Hexagonal Nb3CoAl3Ge2 from first principles

Nb3CoAl3Ge2 was built from Nb3CoAl3Si2 (P-62m) by replacing Si by Ge.

How was it computed?
r2SCAN: meta-GGA DFT, gave the structure
HSE06: hybrid DFT, relaxed for itself
PBEsol: plane-wave DFT, relaxed for itself

Computing times, on virtual CPUs of a shared AMD EPYC server
Method | k-points | One run
r2SCAN | 5×5×9 | 53 s on 1 CPU
PBEsol | 5×5×9 | 27 s on 1 CPU
r2SCAN+rVV10 | 5×5×9 | 36 s on 1 CPU
HSE12 | 5×5×9 | 77 s on 4 CPUs
HSE06 | 5×5×9 | 70 s on 4 CPUs
PBEsol+DMFT (w2dynamics) | 12×8×8 | not given
One run is the wall time to compute the 9-atom cell from scratch, at fixed geometry with those k-points, plus any analysis of its bands, orbitals and charges, which differs between methods. DMFT's k-points and times are for primitive cells, which can have fewer atoms, and one run covers its bands and all the iterations of its loop.

The properties listed below are for a state with no moment on Co. The resistivity is only the part that phonons cause in a perfect, ordered crystal, by the Boltzmann equation with harmonic phonons and no thermal expansion. In tests, half of 74 compounds measured 1.1 to 2 times r2SCAN's value, or 1.2 to 2.1 times PBEsol's, in part from their defects. A quarter measured more, carbides often several times as much, and a few about a third less than was computed. The mean over directions is the inverse of the mean conductivity, and is near a polycrystal's value. HSE06 tends to make a metal's bands too wide and its moments too large, so a GGA is often nearer to measurement.

Where are the atoms?
The crystal is hexagonal (P-62m). Its primitive cell in extended XYZ format, in Å:
9
Lattice="6.6314 0 0 -3.3157 5.7429 0 0 0 3.5776" pbc="T T T"
Al 5.037 0 1.789
Al 0.797 1.38 1.789
Al -2.519 4.363 1.789
Ge 0 3.829 1.789
Ge 3.316 1.914 1.789
Co 0 0 0
Nb 2.646 0 0
Nb 1.993 3.451 0
Nb -1.323 2.292 0

What does the calculation predict?
Formation energy (eV/atom): r2SCAN gives −0.404, HSE06 gives −0.388, PBEsol gives −0.433
Volume per atom (Å³): r2SCAN gives 15.14, HSE06 gives 14.98, PBEsol gives 14.95
Resistivity from phonons at 300 K (mean over directions), in μΩ cm: r2SCAN gives 76.8, PBEsol gives 54.8
Bulk modulus (GPa): PBEsol gives 170

It has no band gap in r2SCAN, and the states at the Fermi level are mainly Nb d and Co d. It has none in HSE12 or HSE06 either. Dynamical mean-field theory (PBEsol+DMFT in w2dynamics; U = 7.3 eV and J = 0.88 eV on Co d; U = 3 eV and J = 0.48 eV on Nb d) describes the paramagnet at 600 K. Such results depend on U and J. The paramagnet is a Fermi liquid. It has a mass enhancement of 1.2 and no large unscreened d moment.

What is known of its stability?
At 0 K, r2SCAN finds no imaginary vibration in a supercell of 144 atoms.